SrAgO2 (P4/mmm)

The starting structure is a calculated one from the Alexandria database (agm003612059).

How was it computed?
Structure relaxed by r2SCAN in our DFT code. Relaxed separately: PBEsol (our DFT code).

Computing times, on virtual CPUs of a shared Intel Xeon server
Method | k-points | One run
r2SCAN (our DFT code) | 9×9×11 | 36 s on 1 CPU
PBEsol (our DFT code) | 9×9×11 | 27 s on 1 CPU
r2SCAN-L (VASP) | 9×9×11 | not given
r2SCAN+D3(BJ)-ATM (our DFT code) | 9×9×11 | 20 s on 1 CPU
HSE06 (our DFT code) | 7×7×9 | 47 s on 2 CPUs
HSEsol+SOC (our DFT code) | 7×7×9 | 83 s on 8 CPUs
RPA@r2SCAN (VASP) | n/a | not given
One run is the wall time to compute the 4-atom cell from scratch, at fixed geometry with those k-points, plus any analysis of its bands, orbitals and charges, which differs between methods. The RPA's time for a cell covers about twenty starts of its program, on the primitive cell and several k-meshes, which count as one run.

The plasma energy is the unscreened one, from the bands' slopes on the Fermi surface, which was sampled on a fine grid of its own, and not on the k-mesh. It is not the plasmon's energy, which is shifted by transitions between bands. Among metals that have been measured, Drude fits to optical data mostly come within 10% of such values for simple and noble metals. They are up to about 40% lower for transition metals and their compounds, and lower still for strongly correlated ones. The mean over directions is a root mean square, and can be far from the value in any one direction: here the values in the basal plane and along c differ by a factor of up to 8.0. In so anisotropic a metal, the value for the direction that conducts least is rough, and can be off twofold or more. The resistivity is only the part that phonons cause in a perfect, ordered crystal, by the Boltzmann equation with harmonic phonons and no thermal expansion. In tests, half of 74 compounds measured 1.1 to 2 times r2SCAN's value, or 1.2 to 2.1 times PBEsol's, in part from their defects. A quarter measured more, carbides often several times as much, and a few about a third less than was computed. Oxides are less sure: in IrO₂, both functionals give only about a quarter of a clean crystal's value. The mean over directions is the inverse of the mean conductivity, and is near a polycrystal's value.

Where are the atoms?
The crystal is tetragonal (P4/mmm). Its primitive cell in fractional coordinates:
a, b, c = 4.199, 4.199, 3.36 Å; α, β, γ = 90°, 90°, 90°
O 0 0.5 0
O 0.5 0 0
Sr 0.5 0.5 0.5
Ag 0 0 0

What does the calculation predict?
Property | Method and value
Formation energy (eV/atom) | r2SCAN gives −1.666, PBEsol gives −1.552
Volume per atom (Å³) | r2SCAN gives 14.81, PBEsol gives 14.51
Resistivity from phonons at 300 K (mean over directions), in μΩ cm | r2SCAN gives 14.7, PBEsol gives 12.2
Drude plasma energy (mean over directions), in eV | r2SCAN gives 4.53, PBEsol gives 4.53

It has no band gap in r2SCAN, and the states at the Fermi level are mainly O p and Ag d. It has none in HSE06 or HSEsol+SOC either.

What is known of its stability?
At 0 K, r2SCAN finds no imaginary vibration in a supercell of 144 atoms, though the machine-learned potential MACE-MPA-0 finds it unstable, with imaginary vibration in a supercell of 64 atoms (down to 97i cm⁻¹). The RPA's numerical error is about 5 meV per atom in a crystal with a clear gap and 15 in one without, or at times three times that, so it doesn't resolve smaller differences. In RPA@r2SCAN (VASP), at the r2SCAN geometry, this crystal's formation energy from the elements is −1.610 eV/atom.